Relaxed structures: SiC

A uniaxial stress strained SiC along [0001]. Positive strain is tensile. The atoms and the rest of the lattice relaxed, so that the only stress is the imposed one.

SiC (P63mc), -0.8% uniaxial strain along [0001], relaxed in PBEsol (VASP):
{"group": "P6_3mc", "cell": {"a": 3.083, "c": 14.994}, "sites": [["C", "2a", 0, 0, 0.3742], ["C", "2b", "1/3", "2/3", 0.0414], ["C", "2b", "1/3", "2/3", 0.7078], ["Si", "2a", 0, 0, 0.4999], ["Si", "2b", "1/3", "2/3", 0.1667], ["Si", "2b", "1/3", "2/3", 0.8332]]}

SiC (P63mc), +0.8% uniaxial strain along [0001], relaxed in PBEsol (VASP):
{"group": "P6_3mc", "cell": {"a": 3.078, "c": 15.236}, "sites": [["C", "2a", 0, 0, 0.3745], ["C", "2b", "1/3", "2/3", 0.0416], ["C", "2b", "1/3", "2/3", 0.7081], ["Si", "2a", 0, 0, 0.4996], ["Si", "2b", "1/3", "2/3", 0.1663], ["Si", "2b", "1/3", "2/3", 0.8328]]}

SiC (P63mc), +1.6% uniaxial strain along [0001], relaxed in PBEsol (VASP):
{"group": "P6_3mc", "cell": {"a": 3.076, "c": 15.357}, "sites": [["C", "2a", 0, 0, 0.3747], ["C", "2b", "1/3", "2/3", 0.0418], ["C", "2b", "1/3", "2/3", 0.7083], ["Si", "2a", 0, 0, 0.4995], ["Si", "2b", "1/3", "2/3", 0.1662], ["Si", "2b", "1/3", "2/3", 0.8327]]}

SiC (P63mc), +1.6% uniaxial strain along [0001], other dimensions held, relaxed in PBEsol (VASP):
{"group": "P6_3mc", "cell": {"a": 3.08, "c": 15.357}, "sites": [["C", "2a", 0, 0, 0.3746], ["C", "2b", "1/3", "2/3", 0.0417], ["C", "2b", "1/3", "2/3", 0.7082], ["Si", "2a", 0, 0, 0.4995], ["Si", "2b", "1/3", "2/3", 0.1662], ["Si", "2b", "1/3", "2/3", 0.8327]]}
